Relaxed structures: Ni3AgAl4

Biaxial strain was applied to Ni3AgAl4 in the (001) plane. Positive strain is tensile. The atoms and the rest of the lattice relaxed, so that the only stress is the imposed one.

Ni3AgAl4 (Cmmm), relaxed in PBEsol (VASP):
{"group": "Cmmm", "cell": {"a": 6.061, "b": 11.836, "c": 2.836}, "sites": [["Ag", "2b", 0, 0.5, 0], ["Al", "8q", 0.2246, 0.1335, 0.5], ["Ni", "2a", 0, 0, 0], ["Ni", "4i", 0, 0.263, 0]]}

Ni3AgAl4 (Cmmm), -1.5% biaxial strain in the (001) plane, relaxed in PBEsol (VASP):
{"group": "Cmmm", "cell": {"a": 5.97, "b": 11.658, "c": 2.898}, "sites": [["Ag", "2b", 0, 0.5, 0], ["Al", "8q", 0.2272, 0.1328, 0.5], ["Ni", "2a", 0, 0, 0], ["Ni", "4i", 0, 0.2602, 0]]}

Ni3AgAl4 (Cmmm), -0.75% biaxial strain in the (001) plane, relaxed in PBEsol (VASP):
{"group": "Cmmm", "cell": {"a": 6.015, "b": 11.747, "c": 2.863}, "sites": [["Ag", "2b", 0, 0.5, 0], ["Al", "8q", 0.2259, 0.1332, 0.5], ["Ni", "2a", 0, 0, 0], ["Ni", "4i", 0, 0.2616, 0]]}

Ni3AgAl4 (Cmmm), +0.75% biaxial strain in the (001) plane, relaxed in PBEsol (VASP):
{"group": "Cmmm", "cell": {"a": 6.106, "b": 11.925, "c": 2.816}, "sites": [["Ag", "2b", 0, 0.5, 0], ["Al", "8q", 0.2232, 0.1339, 0.5], ["Ni", "2a", 0, 0, 0], ["Ni", "4i", 0, 0.2645, 0]]}

Ni3AgAl4 (Cmmm), +1.5% biaxial strain in the (001) plane, relaxed in PBEsol (VASP):
{"group": "Cmmm", "cell": {"a": 6.152, "b": 12.013, "c": 2.796}, "sites": [["Ag", "2b", 0, 0.5, 0], ["Al", "8q", 0.2218, 0.1343, 0.5], ["Ni", "2a", 0, 0, 0], ["Ni", "4i", 0, 0.2659, 0]]}

Ni3AgAl4 (Cmmm), +1.5% biaxial strain in the (001) plane, other dimensions held, relaxed in PBEsol (VASP):
{"group": "Cmmm", "cell": {"a": 6.152, "b": 12.013, "c": 2.837}, "sites": [["Ag", "2b", 0, 0.5, 0], ["Al", "8q", 0.2228, 0.1341, 0.5], ["Ni", "2a", 0, 0, 0], ["Ni", "4i", 0, 0.2648, 0]]}
